Trigonal PbMgS2 from first principles

PbMgS2 was modelled from PbZnTe2 (R-3m; itself made from PbTe by substitution) by replacing Zn by Mg, then replacing Te by S.

PBE: plane-wave DFT (Quantum ESPRESSO), gave the structure
G0W0@PBE: many-body GW (VASP), at the PBE geometry
PET-OMAD-S: machine-learned potential, relaxed for itself

Computing times, on virtual CPUs of a shared server
Method | k-points | One run
PBE (Quantum ESPRESSO) | 8×8×8 | 1.8 min on 1 CPU
r2SCAN (GPAW) | 8×8×8 | not given
HSE03 (VASP) | 5×5×5 | not given
G0W0@PBE (VASP) | 4×4×4 | not given
PET-OMAD-S | n/a | under 1 s on 1 CPU
One run is the wall time to compute the 4-atom cell from scratch, at fixed geometry with those k-points, plus any analysis of its bands, orbitals and charges, which differs between methods.

The G0W0@PBE gap is rough, as its k-mesh is coarse. Spin-orbit coupling is left out of the properties listed below, though the crystal holds Pb. The formation energy's elemental references include the S8 molecule.

The crystal is trigonal (R-3m). Its primitive cell in JSON:
{"lattice_angstrom": [[1.9747, 3.4202, 0.0], [3.9494, 0.0, 0.0], [-1.9747, -1.1401, -6.6211]], "species": ["Mg", "S", "S", "Pb"], "fractional": [[0.5, 0.5, 0.5], [0.7627, 0.7627, 0.288], [0.2373, 0.2373, 0.712], [0.0, 0.0, 0.0]]}

Mg has 6 S at 2.68 Å; Pb has 6 S at 2.97 Å.

Property | Method and value
Band gap (eV) | PBE gives 0.92, G0W0@PBE gives 1.44
Formation energy (eV/atom) | PBE gives −0.941, PET-OMAD-S gives −0.978
Volume per atom (Å³) | PBE gives 22.36, PET-OMAD-S gives 21.45
Bulk modulus (GPa) | PBE gives 62, PET-OMAD-S gives 63
Harmonic-mean electron mass (m_e) | PBE gives 0.316
Harmonic-mean hole mass (m_e) | PBE gives 0.34

In PBE the gap is indirect; the valence edge is mainly S p; the conduction edge is mainly Pb p and S p.

At 0 K, PBE finds no imaginary vibration at the zone centre.